Relaxed structures: La2Ni2GeSi

Films of La2Ni2GeSi with (11-20) faces were cut to different thicknesses. Each has the bulk's composition, and bare surfaces. The in-plane lattice was held at the bulk's, and all atoms relaxed.

The (11-20) surface of La2Ni2GeSi (P-6m2), 4.1 Å film, relaxed in r2SCAN:
12
Lattice="8.6977 0 0 0 7.0719 0 0 0 15.0252" pbc="T T F"
Ge 4.349 1.126 6.205
La 2.308 3.608 6.588
La 6.39 3.608 6.588
Ni 0 1.003 6.679
Si 0 5.887 6.683
Ni 4.349 5.985 6.876
Ni 4.349 2.449 8.149
Si 0 2.351 8.343
Ni 0 4.539 8.346
La 2.308 0.072 8.437
La 6.39 0.072 8.437
Ge 4.349 4.662 8.82

The (11-20) surface of La2Ni2GeSi (P-6m2), 4.1 Å film, relaxed in PBEsol:
12
Lattice="8.5341 0 0 0 7.0158 0 0 0 15.0252" pbc="T T F"
Ge 4.267 1.039 6.207
Si 0 5.95 6.441
La 2.183 3.542 6.622
La 6.351 3.542 6.622
Ni 0 1.121 6.832
Ni 4.267 5.853 6.896
Ni 4.267 2.345 8.129
Ni 0 4.629 8.193
La 2.183 0.035 8.403
La 6.351 0.035 8.403
Si 0 2.442 8.584
Ge 4.267 4.547 8.818

The (11-20) surface of La2Ni2GeSi (P-6m2), 6.1 Å film, relaxed in r2SCAN:
18
Lattice="8.6977 0 0 0 7.0719 0 0 0 17.0505" pbc="T T F"
Ge 4.349 1.247 6.4
La 2.192 3.555 6.475
La 6.506 3.555 6.475
Si 0 5.847 6.6
Ni 4.349 6.018 6.741
Ni 0 1.031 6.835
La 2.222 0.019 8.525
La 6.476 0.019 8.525
Ni 4.349 2.258 8.525
Si 0 2.499 8.525
Ge 4.349 4.545 8.525
Ni 0 4.728 8.525
Ni 0 1.031 10.216
Ni 4.349 6.018 10.309
Si 0 5.847 10.45
Ge 4.349 1.247 10.65
La 2.192 3.555 10.575
La 6.506 3.555 10.575

The (11-20) surface of La2Ni2GeSi (P-6m2), 6.1 Å film, relaxed in PBEsol:
18
Lattice="8.5341 0 0 0 7.0158 0 0 0 17.0505" pbc="T T F"
Ge 4.267 1.221 6.385
La 2.139 3.523 6.504
La 6.395 3.523 6.504
Si 0 5.814 6.574
Ni 4.267 5.949 6.736
Ni 0 1.048 6.818
La 2.174 0.019 8.525
La 6.361 0.019 8.525
Ni 4.267 2.217 8.525
Si 0 2.491 8.525
Ge 4.267 4.502 8.525
Ni 0 4.719 8.525
Ni 0 1.048 10.232
Ni 4.267 5.949 10.315
La 2.139 3.523 10.547
La 6.395 3.523 10.547
Si 0 5.814 10.477
Ge 4.267 1.221 10.666

The (11-20) surface of La2Ni2GeSi (P-6m2), 8.1 Å film, relaxed in r2SCAN:
24
Lattice="8.6977 0 0 0 7.0719 0 0 0 19.0757" pbc="T T F"
Ge 4.349 1.229 6.336
Si 0 5.842 6.54
La 2.176 3.553 6.564
La 6.521 3.553 6.564
Ni 4.349 6.006 6.7
Ni 0 1.045 6.792
La 2.186 0.016 8.408
La 6.512 0.016 8.408
Ni 4.349 2.323 8.408
Ni 0 4.704 8.496
Si 0 2.405 8.597
Ge 4.349 4.668 8.594
Ge 4.349 1.132 10.482
Si 0 5.94 10.478
Ni 0 1.169 10.58
La 2.186 3.552 10.668
La 6.512 3.552 10.668
Ni 4.349 5.859 10.667
Ni 0 4.581 12.284
Ni 4.349 2.47 12.376
La 2.176 0.017 12.512
La 6.521 0.017 12.512
Si 0 2.306 12.536
Ge 4.349 4.764 12.739

The (11-20) surface of La2Ni2GeSi (P-6m2), 8.1 Å film, relaxed in PBEsol:
24
Lattice="8.5341 0 0 0 7.0158 0 0 0 19.0757" pbc="T T F"
Ge 4.267 1.196 6.311
Si 0 5.821 6.519
La 2.134 3.521 6.622
La 6.4 3.521 6.622
Ni 4.267 5.932 6.709
Ni 0 1.068 6.788
La 2.145 0.015 8.413
La 6.389 0.015 8.413
Ni 4.267 2.294 8.392
Ni 0 4.68 8.479
Si 0 2.385 8.625
Ge 4.267 4.632 8.623
Ge 4.267 1.124 10.453
Si 0 5.893 10.45
Ni 0 1.172 10.597
La 2.145 3.523 10.662
La 6.389 3.523 10.662
Ni 4.267 5.802 10.684
Ni 0 4.575 12.288
Ni 4.267 2.424 12.367
La 2.134 0.013 12.453
La 6.4 0.013 12.453
Si 0 2.313 12.557
Ge 4.267 4.704 12.765
